Relaxed structures: Cd4Se3Te

In Cd4Se3Te, one Cd atom in 16 (site 2 of 4) was replaced by Al, In or Sb. All runs used one cell of 32 atoms, in which the atoms and the lattice relaxed.

Al substituting for Cd (site 2 of 4) in Cd4Se3Te (P3m1), 1 in 16, relaxed in r2SCAN (VASP):
{"group": "P3m1", "cell": {"a": 8.82, "c": 14.456}, "sites": [["Al", "1a", 0, 0, 0.5115], ["Cd", "1a", 0, 0, 0.9959], ["Cd", "1c", "2/3", "1/3", 0.2301], ["Cd", "1c", "2/3", "1/3", 0.7601], ["Cd", "3d", 0.0034, 0.5017, 0.996], ["Cd", "3d", 0.1654, 0.3308, 0.2381], ["Cd", "3d", 0.1669, 0.3337, 0.7518], ["Cd", "3d", 0.5044, 0.0089, 0.5161], ["Se", "1a", 0, 0, 0.181], ["Se", "1a", 0, 0, 0.6791], ["Se", "1c", "2/3", "1/3", 0.9434], ["Se", "3d", 0.0037, 0.5018, 0.1822], ["Se", "3d", 0.1657, 0.3315, 0.936], ["Se", "3d", 0.5014, 0.0028, 0.6975], ["Te", "1c", "2/3", "1/3", 0.4295], ["Te", "3d", 0.1596, 0.3193, 0.4411]]}

Al substituting for Cd (site 2 of 4) in Cd4Se3Te (P3m1), 1 in 16, relaxed in PBEsol (VASP):
{"group": "P3m1", "cell": {"a": 8.746, "c": 14.341}, "sites": [["Al", "1a", 0, 0, 0.5119], ["Cd", "1a", 0, 0, 0.9958], ["Cd", "1c", "2/3", "1/3", 0.2306], ["Cd", "1c", "2/3", "1/3", 0.7597], ["Cd", "3d", 0.0033, 0.5017, 0.9961], ["Cd", "3d", 0.1654, 0.3307, 0.2385], ["Cd", "3d", 0.167, 0.3339, 0.7518], ["Cd", "3d", 0.5043, 0.0086, 0.5158], ["Se", "1a", 0, 0, 0.181], ["Se", "1a", 0, 0, 0.6813], ["Se", "1c", "2/3", "1/3", 0.9432], ["Se", "3d", 0.0036, 0.5018, 0.1822], ["Se", "3d", 0.1658, 0.3317, 0.9361], ["Se", "3d", 0.5014, 0.0027, 0.6973], ["Te", "1c", "2/3", "1/3", 0.4292], ["Te", "3d", 0.1605, 0.3211, 0.4404]]}

In substituting for Cd (site 2 of 4) in Cd4Se3Te (P3m1), 1 in 16, relaxed in r2SCAN (VASP):
{"group": "P3m1", "cell": {"a": 8.852, "c": 14.517}, "sites": [["Cd", "1a", 0, 0, 0.996], ["Cd", "1c", "2/3", "1/3", 0.2354], ["Cd", "1c", "2/3", "1/3", 0.7564], ["Cd", "3d", 0.0001, 0.5001, 0.9956], ["Cd", "3d", 0.167, 0.334, 0.2343], ["Cd", "3d", 0.1675, 0.3351, 0.7555], ["Cd", "3d", 0.5027, 0.0054, 0.5164], ["In", "1a", 0, 0, 0.5105], ["Se", "1a", 0, 0, 0.181], ["Se", "1a", 0, 0, 0.695], ["Se", "1c", "2/3", "1/3", 0.9395], ["Se", "3d", 0.1665, 0.3329, 0.9389], ["Se", "3d", 0.5002, 0.0004, 0.1804], ["Se", "3d", 0.5003, 0.0006, 0.6977], ["Te", "1c", "2/3", "1/3", 0.4336], ["Te", "3d", 0.1693, 0.3387, 0.4344]]}

In substituting for Cd (site 2 of 4) in Cd4Se3Te (P3m1), 1 in 16, relaxed in PBEsol (VASP):
{"group": "P3m1", "cell": {"a": 8.781, "c": 14.378}, "sites": [["Cd", "1a", 0, 0, 0.9962], ["Cd", "1c", "2/3", "1/3", 0.2349], ["Cd", "1c", "2/3", "1/3", 0.7569], ["Cd", "3d", 0.0008, 0.5004, 0.9955], ["Cd", "3d", 0.167, 0.3339, 0.2349], ["Cd", "3d", 0.1673, 0.3345, 0.7546], ["Cd", "3d", 0.5034, 0.0069, 0.5168], ["In", "1a", 0, 0, 0.5084], ["Se", "1a", 0, 0, 0.1816], ["Se", "1a", 0, 0, 0.6943], ["Se", "1c", "2/3", "1/3", 0.9404], ["Se", "3d", 0.0001, 0.5, 0.1806], ["Se", "3d", 0.1663, 0.3326, 0.9386], ["Se", "3d", 0.5005, 0.001, 0.6982], ["Te", "1c", "2/3", "1/3", 0.4329], ["Te", "3d", 0.1709, 0.3418, 0.4345]]}

Sb substituting for Cd (site 2 of 4) in Cd4Se3Te (P3m1), 1 in 16, spin-polarized, relaxed in r2SCAN (VASP):
{"group": "P3m1", "cell": {"a": 8.827, "c": 14.695}, "sites": [["Cd", "1a", 0, 0, 0.9942], ["Cd", "1c", "2/3", "1/3", 0.2431], ["Cd", "1c", "2/3", "1/3", 0.753], ["Cd", "3d", 0.1643, 0.3286, 0.7613], ["Cd", "3d", 0.1681, 0.3362, 0.2291], ["Cd", "3d", 0.5016, 0.0031, 0.5208], ["Cd", "3d", 0.5019, 0.0037, 0.9966], ["Sb", "1a", 0, 0, 0.4878], ["Se", "1a", 0, 0, 0.1792], ["Se", "1a", 0, 0, 0.7112], ["Se", "1c", "2/3", "1/3", 0.9355], ["Se", "3d", 0.0035, 0.5017, 0.6996], ["Se", "3d", 0.1681, 0.3362, 0.9433], ["Se", "3d", 0.5029, 0.0058, 0.1788], ["Te", "1c", "2/3", "1/3", 0.4388], ["Te", "3d", 0.1796, 0.3592, 0.4252]]}

Sb substituting for Cd (site 2 of 4) in Cd4Se3Te (P3m1), 1 in 16, spin-polarized, relaxed in PBEsol (VASP):
{"group": "P3m1", "cell": {"a": 8.745, "c": 14.582}, "sites": [["Cd", "1a", 0, 0, 0.9935], ["Cd", "1c", "2/3", "1/3", 0.2416], ["Cd", "1c", "2/3", "1/3", 0.7533], ["Cd", "3d", 0.1675, 0.3351, 0.2295], ["Cd", "3d", 0.1679, 0.3358, 0.7602], ["Cd", "3d", 0.5014, 0.0028, 0.5174], ["Cd", "3d", 0.5016, 0.0032, 0.9969], ["Sb", "1a", 0, 0, 0.5114], ["Se", "1a", 0, 0, 0.1778], ["Se", "1a", 0, 0, 0.7128], ["Se", "1c", "2/3", "1/3", 0.9354], ["Se", "3d", 0.0021, 0.501, 0.6969], ["Se", "3d", 0.168, 0.3361, 0.9417], ["Se", "3d", 0.5024, 0.0047, 0.1792], ["Te", "1c", "2/3", "1/3", 0.4364], ["Te", "3d", 0.1746, 0.3492, 0.4263]]}
